WSiC2 (P3m1)

The starting structure is that of SiC (P6_3mc), with 1/2 of the Si replaced by W in one ordered arrangement.

How was it computed?
Our DFT code relaxed the cell in PBEsol, with our DFT code's soft PAW datasets, plane waves to 420 eV, Gaussian smearing of 0.1 eV. A copy was also relaxed with the machine-learned potential SevenNet-0.

Computing times, on virtual CPUs of a shared Intel Xeon (Granite Rapids) server
Method | k-points | One run
PBEsol (our DFT code) | 15×15×7 | 52 s on 1 CPU
r2SCAN (VASP) | 15×15×7 | not given
SevenNet-0 | n/a | under 1 s on 1 CPU
One run is the wall time to compute the 4-atom cell from scratch, at fixed geometry with those k-points, plus any analysis of its bands, orbitals and charges, which differs between methods.

The density of states is a broadened average over interpolated bands, and can be 20% or more from the value at the Fermi level itself. The formation energy's elemental references include diamond-cubic C.

What does the calculation predict?
Method | Formation energy (eV/atom) | Bulk modulus (GPa) | Density of states within 0.4 eV of E_F (states/eV per atom)
PBEsol | 0.292 | n/a | 0.30
SevenNet-0 | 0.176 | 225 | n/a

What is known of its stability?
At 0 K, PBEsol finds no imaginary vibration at the zone centre. In PBEsol it is unstable against its elements.

Where are the atoms?
data_WSiC2
_symmetry_space_group_name_H-M 'P3m1'
_symmetry_Int_Tables_number 156
_cell_length_a 3.088
_cell_length_b 3.088
_cell_length_c 5.583
_cell_angle_alpha 90
_cell_angle_beta 90
_cell_angle_gamma 120
loop_
_atom_site_label
_atom_site_fract_x
_atom_site_fract_y
_atom_site_fract_z
C1 0.3333 0.6667 0.8923
C2 0.6667 0.3333 0.3438
Si1 0.6667 0.3333 0.9967
W1 0.3333 0.6667 0.5172